Monoclinic Mg4HgPbSe4Te2 from first principles

This crystal was built from Mg2CdSe2Te (Cmc21) by replacing Cd by Pb, then replacing 50% of the Pb by Hg in an ordered pattern.

r2SCAN: meta-GGA DFT (VASP), gave the structure
HSE06: hybrid DFT (VASP), at the r2SCAN geometry
PBEsol: plane-wave DFT (VASP), relaxed for itself

Computing times, on virtual CPUs of a shared Intel Xeon server
Method | k-points | One run
r2SCAN (VASP) | 4×4×4 | not given
PBEsol (VASP) | 4×4×4 | not given
GLLB-SC (GPAW) | 4×4×4 | 4.4 min on 2 CPUs
DD-RSH-CAM (VASP) | 2×2×2 | not given
HSE06 (VASP) | 3×3×3 | not given
One run is the wall time to compute the 12-atom cell from scratch, at fixed geometry with those k-points, plus any analysis of its bands, orbitals and charges, which differs between methods. One run of DD-RSH-CAM (VASP) leaves out the run for its permittivity. Semilocal runs correct the energies, forces and stresses of HSE06 (VASP) for a coarse k-mesh, and a single run's time leaves them out.

Spin-orbit coupling is left out of the properties listed below, though the crystal holds Hg, Pb and Te. The HSE06 k-mesh is coarse, which can put its gap about 0.05 eV off.

Property | Method and value
Band gap (eV) | r2SCAN gives 1.38, HSE06 gives 1.71, PBEsol gives 0.95
Formation energy (eV/atom) | r2SCAN gives −0.994, PBEsol gives −0.791
Volume per atom (Å³) | r2SCAN gives 30.66, PBEsol gives 30.27
Mean static permittivity | PBEsol gives 11.2
Bulk modulus (GPa) | r2SCAN gives 41, PBEsol gives 40

In r2SCAN the gap is indirect; the valence edge is mainly Se p and Te p.

At 0 K, PBEsol finds no imaginary vibration at the zone centre. Its r2SCAN energy of mixing from Mg2PbSe2Te and Mg2HgSe2Te in the Cmc21 structure is +14 meV/atom.

data_Mg4HgPbSe4Te2
_symmetry_space_group_name_H-M 'Cm'
_symmetry_Int_Tables_number 8
_cell_length_a 7.6
_cell_length_b 13.799
_cell_length_c 7.018
_cell_angle_alpha 90
_cell_angle_beta 90.96
_cell_angle_gamma 90
loop_
_atom_site_label
_atom_site_fract_x
_atom_site_fract_y
_atom_site_fract_z
Mg1 0.3455 0.322 0.998
Mg2 0.1544 0.1829 0.5054
Se1 0.3378 0.3279 0.633
Se2 0.1522 0.1931 0.1411
Hg1 0.6804 0 0.5107
Pb1 0.309 0 0.0544
Te1 0.7144 0 0.1126
Te2 0.3166 0 0.6071